Relaxed structures: CrPd5Au6

Films of CrPd5Au6 with (001) faces were cut to different thicknesses. Each has the bulk's composition, and bare surfaces. Indices refer to the conventional cell of the ordered crystal (Immm). On the tetragonal axes of the simpler crystal in which Cr and Pd aren't told apart, (001) is of the type {110}. The in-plane lattice was held at the bulk's, and all atoms relaxed.

CrPd5Au6 (Immm), spin-polarized, not the ground state, relaxed in PBEsol:
{"group": "Immm", "cell": {"a": 3.978, "b": 7.925, "c": 11.932}, "sites": [["Au", "4h", 0, 0.2485, 0.5], ["Au", "8l", 0, 0.2505, 0.1666], ["Cr", "2a", 0, 0, 0], ["Pd", "2d", 0, 0.5, 0], ["Pd", "4i", 0, 0, 0.3319], ["Pd", "4j", 0, 0.5, 0.3391]]}

The (001) surface of CrPd5Au6 (Immm), 6.0 Å film, spin-polarized, not the ground state, relaxed in r2SCAN:
12
Lattice="4.0355 0 0 0 7.9707 0 0 0 17.0108" pbc="T T F"
Pd 0 0 6.517
Au 2.018 2.001 6.5
Au 2.018 5.97 6.5
Pd 0 3.985 6.595
Pd 2.018 0 8.505
Au 0 1.966 8.505
Cr 2.018 3.985 8.505
Au 0 6.004 8.505
Pd 0 3.985 10.416
Pd 0 0 10.494
Au 2.018 2.001 10.511
Au 2.018 5.97 10.511

The (001) surface of CrPd5Au6 (Immm), 6.0 Å film, spin-polarized, not the ground state, relaxed in PBEsol:
12
Lattice="3.9783 0 0 0 7.925 0 0 0 17.0108" pbc="T T F"
Au 1.989 1.996 6.526
Au 1.989 5.929 6.526
Pd 0 0 6.554
Pd 0 3.963 6.623
Pd 1.989 0 8.505
Au 0 1.968 8.505
Cr 1.989 3.963 8.505
Au 0 5.957 8.505
Pd 0 3.963 10.388
Pd 0 0 10.457
Au 1.989 1.996 10.484
Au 1.989 5.929 10.484

The (001) surface of CrPd5Au6 (Immm), 11.9 Å film, spin-polarized, not the ground state, relaxed in r2SCAN:
24
Lattice="4.0355 0 0 0 7.9707 0 0 0 22.9765" pbc="T T F"
Pd 0 0 6.492
Au 2.018 1.985 6.469
Au 2.018 5.986 6.469
Pd 0 3.985 6.569
Cr 2.018 3.985 8.436
Pd 2.018 0 8.476
Au 0 1.964 8.478
Au 0 6.006 8.478
Pd 0 3.985 10.406
Pd 0 0 10.525
Au 2.018 1.982 10.484
Au 2.018 5.988 10.484
Au 0 2.003 12.493
Pd 2.018 3.985 12.452
Au 0 5.968 12.493
Pd 2.018 0 12.571
Cr 0 0 14.541
Au 2.018 2.021 14.499
Pd 0 3.985 14.501
Au 2.018 5.95 14.499
Pd 2.018 0 16.407
Au 0 2 16.507
Pd 2.018 3.985 16.484
Au 0 5.97 16.507

The (001) surface of CrPd5Au6 (Immm), 11.9 Å film, spin-polarized, not the ground state, relaxed in PBEsol:
24
Lattice="3.9783 0 0 0 7.925 0 0 0 22.9765" pbc="T T F"
Au 1.989 1.982 6.524
Au 1.989 5.943 6.524
Pd 0 0 6.559
Pd 0 3.963 6.631
Pd 1.989 0 8.506
Au 0 1.964 8.511
Cr 1.989 3.963 8.468
Au 0 5.961 8.511
Pd 0 3.963 10.423
Pd 0 0 10.525
Au 1.989 1.979 10.492
Au 1.989 5.946 10.492
Au 0 1.984 12.485
Pd 1.989 3.963 12.452
Au 0 5.941 12.485
Pd 1.989 0 12.554
Cr 0 0 14.509
Au 1.989 1.998 14.465
Pd 0 3.963 14.47
Au 1.989 5.927 14.465
Pd 1.989 0 16.346
Pd 1.989 3.963 16.418
Au 0 1.98 16.452
Au 0 5.945 16.452

The (001) surface of CrPd5Au6 (Immm), 17.9 Å film, spin-polarized, not the ground state, relaxed in r2SCAN:
36
Lattice="4.0355 0 0 0 7.9707 0 0 0 28.9422" pbc="T T F"
Au 2.018 1.985 6.436
Au 2.018 5.986 6.436
Pd 0 0 6.463
Pd 0 3.985 6.539
Au 0 1.965 8.444
Cr 2.018 3.985 8.403
Au 0 6.006 8.444
Pd 2.018 0 8.45
Pd 0 3.985 10.374
Pd 0 0 10.488
Au 2.018 1.988 10.452
Au 2.018 5.983 10.452
Pd 2.018 3.985 12.432
Pd 2.018 0 12.532
Au 0 2.004 12.462
Au 0 5.967 12.462
Cr 0 0 14.471
Au 2.018 2.018 14.471
Pd 0 3.985 14.471
Au 2.018 5.953 14.471
Pd 2.018 0 16.41
Au 0 2.004 16.48
Pd 2.018 3.985 16.51
Au 0 5.967 16.48
Pd 0 0 18.454
Au 2.018 1.988 18.491
Au 2.018 5.983 18.491
Pd 0 3.985 18.568
Pd 2.018 0 20.492
Au 0 1.965 20.498
Cr 2.018 3.985 20.539
Au 0 6.006 20.498
Pd 0 3.985 22.404
Pd 0 0 22.479
Au 2.018 1.985 22.506
Au 2.018 5.986 22.506

The (001) surface of CrPd5Au6 (Immm), 17.9 Å film, spin-polarized, not the ground state, relaxed in PBEsol:
36
Lattice="3.9783 0 0 0 7.925 0 0 0 28.9422" pbc="T T F"
Au 1.989 1.982 6.524
Au 1.989 5.943 6.524
Pd 0 0 6.563
Pd 0 3.963 6.632
Pd 1.989 0 8.514
Au 0 1.965 8.51
Cr 1.989 3.963 8.469
Au 0 5.96 8.51
Pd 0 3.963 10.421
Pd 0 0 10.521
Au 1.989 1.984 10.494
Au 1.989 5.941 10.494
Au 0 1.986 12.486
Pd 1.989 3.963 12.462
Au 0 5.939 12.486
Pd 1.989 0 12.552
Cr 0 0 14.471
Au 1.989 1.995 14.471
Pd 0 3.963 14.471
Au 1.989 5.93 14.471
Pd 1.989 0 16.39
Au 0 1.986 16.457
Pd 1.989 3.963 16.481
Au 0 5.939 16.457
Pd 0 0 18.421
Au 1.989 1.984 18.449
Au 1.989 5.941 18.449
Pd 0 3.963 18.521
Pd 1.989 0 20.429
Au 0 1.965 20.432
Au 0 5.96 20.432
Cr 1.989 3.963 20.474
Pd 0 3.963 22.31
Pd 0 0 22.379
Au 1.989 1.982 22.418
Au 1.989 5.943 22.418
